Relaxed structures: HfZr4C2N3

In HfZr4C2N3, one C atom in 6 (next to 3 Hf and 3 Zr) was replaced by B or Cl. All runs used one cell of 30 atoms, in which the atoms and the lattice relaxed.

B substituting for C (next to 3 Hf and 3 Zr) in HfZr4C2N3 (Cm), 1 in 6, relaxed in PBE:
30
Lattice="-4.9314 -2.8472 0.0017 0.0001 -5.6946 0.0008 1.6403 0.9471 13.3835" pbc="T T T"
Zr -3.287 -7.592 1.312
Zr -1.643 -4.746 1.311
Zr 0.002 -1.897 1.313
N -1.646 -6.643 2.688
N -3.286 -3.796 2.688
N -0.001 -3.799 2.687
Hf -3.273 -5.706 4.029
Hf -0.002 -5.676 4.029
Hf -1.664 -2.859 4.028
C -1.645 -4.746 5.332
C -3.289 -1.899 5.332
B -0.002 -1.899 5.35
Zr -1.663 -6.636 6.696
Zr -3.273 -3.788 6.697
Zr -0.002 -3.817 6.695
N -3.289 -5.696 8.09
N -1.646 -2.848 8.089
N -0.002 -0.001 8.088
Zr -1.644 -4.746 9.376
Zr -3.289 -1.898 9.376
Zr -0.004 -1.901 9.374
N -1.647 -6.645 10.663
N -3.288 -3.797 10.662
N -0.003 -3.799 10.663
Zr -3.291 -5.697 12.051
Zr -0.004 -5.696 12.05
Zr -1.647 -2.849 12.051
C -1.648 -4.746 13.383
C -3.29 -1.901 13.383
C -0.002 -1.899 13.383

Cl substituting for C (next to 3 Hf and 3 Zr) in HfZr4C2N3 (Cm), 1 in 6, relaxed in PBE:
30
Lattice="-4.9763 -2.8731 0.0019 0.002 -5.7497 0.0009 1.655 0.9555 13.4324" pbc="T T T"
Zr -1.657 -4.79 1.24
Zr -3.317 -1.915 1.24
Zr -0.003 -1.919 1.341
N -3.363 -3.859 2.719
N 0.002 -3.781 2.717
N -1.613 -0.983 2.717
Hf -3.106 -5.874 3.926
Hf -0.002 -5.505 3.925
Hf -1.873 -2.998 3.925
C -1.66 -4.79 5.337
C -3.318 -1.918 5.337
Cl -0.001 -1.917 5.362
Zr -1.855 -6.593 6.845
Zr 0.001 -4.062 6.844
Zr -3.122 -3.719 6.845
N -3.362 -5.725 8.123
N -1.617 -2.85 8.12
N -0.003 -0.051 8.121
Zr 0.001 -1.916 9.36
Zr -1.661 -4.792 9.475
Zr -3.32 -1.918 9.475
N -3.322 -3.835 10.719
N -0.003 -3.832 10.714
N -1.66 -0.962 10.714
Zr -3.325 -5.737 12.098
Zr -1.665 -2.878 12.098
Zr 0.006 -0.013 12.096
C -3.319 -7.665 13.413
C -1.659 -4.794 13.412
C -0.005 -1.92 13.415
